Relaxed structures: TiNbW2N4

One point defect at a time was put into TiNbW2N4: W vacancy (site 1 of 2); W vacancy (site 2 of 2); N interstitial. The perfect cell has 24 atoms. Its lattice was held, and the atoms relaxed.

TiNbW2N4 (Amm2), relaxed in PBEsol:
{"group": "Amm2", "cell": {"a": 2.868, "b": 5.611, "c": 9.939}, "sites": [["N", "4d", 0, 0.2466, 0.0848], ["N", "4e", 0.5, 0.2437, 0.8315], ["Nb", "2a", 0, 0, 0.417], ["Ti", "2b", 0.5, 0, 0.6679], ["W", "2a", 0, 0, 0.917], ["W", "2b", 0.5, 0, 0.1655]]}

A neutral W vacancy (site 1 of 2) in TiNbW2N4 (Amm2), 24-atom cell, relaxed in r2SCAN:
23
Lattice="-2.8818 -5.6433 0 2.8818 -2.8216 4.9945 -2.8818 2.8216 4.9945" pbc="T T T"
N -0.112 -1.45 0.811
Ti -1.451 -2.98 1.672
N -4.32 -4.202 3.322
N -1.43 -1.449 3.286
N -1.442 -4.112 3.418
N 1.442 -1.531 3.418
Nb -2.834 -5.639 4.115
Nb -0.048 -5.648 4.115
W -2.886 -2.813 4.223
W 0 -2.822 4.184
Nb -2.882 0 4.178
N -0.09 -7.025 5.803
N -2.792 -4.262 5.803
N 0.007 -4.198 5.835
N -2.77 -1.371 5.805
N -0.007 -1.446 5.835
W -1.446 -2.802 6.626
W 1.446 -2.841 6.626
Ti -1.441 -5.643 6.657
Ti -1.43 0.158 6.666
N -1.444 -4.263 8.316
N -1.451 -1.372 8.28
W 0.004 -0.009 9.218

A neutral W vacancy (site 1 of 2) in TiNbW2N4 (Amm2), 24-atom cell, relaxed in PBEsol:
23
Lattice="-2.8676 -5.6109 0 2.8676 -2.8055 4.9694 -2.8676 2.8055 4.9694" pbc="T T T"
N -0.114 -1.443 0.808
Ti -1.446 -2.953 1.661
N -4.297 -4.179 3.306
N -1.424 -1.439 3.268
N -1.436 -4.092 3.401
N 1.436 -1.519 3.401
Nb -2.819 -5.607 4.097
Nb -0.048 -5.615 4.097
W -2.869 -2.796 4.202
W 0 -2.805 4.163
Nb -2.868 0 4.157
N -0.089 -6.986 5.772
N -2.778 -4.236 5.772
N 0.009 -4.184 5.805
N -2.754 -1.363 5.777
N -0.009 -1.427 5.805
Ti -1.434 -5.611 6.621
W -1.438 -2.788 6.596
W 1.438 -2.823 6.596
Ti -1.422 0.147 6.63
N -1.444 -1.366 8.237
N -1.438 -4.238 8.275
W 0.002 -0.01 9.172

A neutral W vacancy (site 2 of 2) in TiNbW2N4 (Amm2), 24-atom cell, relaxed in r2SCAN:
23
Lattice="-2.8818 -5.6433 0 2.8818 -2.8216 4.9945 -2.8818 2.8216 4.9945" pbc="T T T"
N -2.88 -4.199 0.912
N -0.001 -1.444 0.912
Ti -1.441 -2.822 1.687
N -4.232 -4.261 3.278
N -1.436 -4.228 3.319
N -1.446 -1.416 3.319
N 1.351 -1.383 3.278
Nb -0.01 -5.771 4.146
Nb -2.872 0.128 4.146
W -2.884 -2.797 4.162
W 0.002 -2.846 4.162
Nb 0 0 4.168
N -2.887 -4.179 5.846
N 0.013 -4.199 5.823
N 0.006 -1.465 5.846
N -2.895 -1.445 5.823
W -4.364 -2.82 6.609
W -1.441 -2.822 6.643
W 1.482 -2.823 6.609
Ti -1.386 -5.655 6.741
Ti -1.496 0.012 6.741
N -1.333 -4.164 8.269
N -1.549 -1.479 8.269

A neutral W vacancy (site 2 of 2) in TiNbW2N4 (Amm2), 24-atom cell, relaxed in PBEsol:
23
Lattice="-2.8676 -5.6109 0 2.8676 -2.8055 4.9694 -2.8676 2.8055 4.9694" pbc="T T T"
N -2.867 -4.175 0.908
N -0.001 -1.436 0.908
W -1.475 -5.61 1.61
W -1.392 -0.001 1.61
Ti -1.434 -2.805 1.676
N -4.21 -4.233 3.263
N -1.428 -4.204 3.299
N -1.439 -1.407 3.299
N 1.342 -1.378 3.263
Nb -0.011 -5.737 4.126
W -2.87 -2.781 4.138
W 0.002 -2.83 4.138
Nb 0 0 4.147
Nb -2.857 0.126 4.126
N -2.874 -4.16 5.815
N 0.013 -4.183 5.792
N 0.006 -1.451 5.815
N -2.88 -1.428 5.792
W -1.434 -2.805 6.611
Ti -1.389 -5.619 6.706
Ti -1.478 0.008 6.706
N -1.322 -4.142 8.231
N -1.546 -1.469 8.231

A neutral N interstitial in TiNbW2N4 (Amm2), 24-atom cell, relaxed in r2SCAN:
25
Lattice="-2.8818 -5.6433 0 2.8818 -2.8216 4.9945 -2.8818 2.8216 4.9945" pbc="T T T"
Ti -1.449 -2.835 1.646
W -1.514 -5.56 1.663
N -4.301 -4.233 3.329
N -1.471 -4.213 3.322
N -1.444 -1.488 3.256
N 1.46 -1.505 3.265
Nb -0.009 -5.687 4.135
W -0.001 -2.887 4.146
W -2.896 -2.755 4.079
Nb 0.006 -0.153 4.089
Nb -2.885 -0.017 4.149
N -0.019 -7.111 5.803
N -0.03 -4.257 5.804
N -2.895 -3.68 5.81
N 0.041 -1.587 5.802
N -2.909 -1.353 5.835
N -2.863 1.411 5.814
N -2.889 -4.967 5.875
W 1.443 -2.893 6.607
Ti -1.386 -5.797 6.678
W -1.379 -2.778 6.664
Ti -1.513 -0.114 6.698
N -1.465 -4.285 8.252
N -1.442 -1.419 8.314
W 0.003 -0.036 9.149

A neutral N interstitial in TiNbW2N4 (Amm2), 24-atom cell, relaxed in PBEsol:
25
Lattice="-2.8676 -5.6109 0 2.8676 -2.8055 4.9694 -2.8676 2.8055 4.9694" pbc="T T T"
Ti -1.442 -2.819 1.634
W -1.506 -5.53 1.656
N -1.436 -1.477 3.239
N 1.452 -1.496 3.25
N -4.28 -4.213 3.31
N -1.463 -4.19 3.303
Nb -0.01 -5.654 4.116
W -0.001 -2.87 4.125
W -2.881 -2.741 4.055
Nb 0.006 -0.15 4.07
Nb -2.87 -0.017 4.129
N -0.018 -7.067 5.771
N -2.876 -4.94 5.848
N -0.028 -4.238 5.776
N -2.879 -3.657 5.78
N 0.041 -1.569 5.772
N -2.897 -1.346 5.804
N -2.85 1.396 5.785
Ti -1.378 -5.763 6.642
W 1.437 -2.876 6.578
W -1.371 -2.762 6.634
Ti -1.508 -0.114 6.664
N -1.458 -4.258 8.211
N -1.436 -1.412 8.276
W 0.003 -0.036 9.101
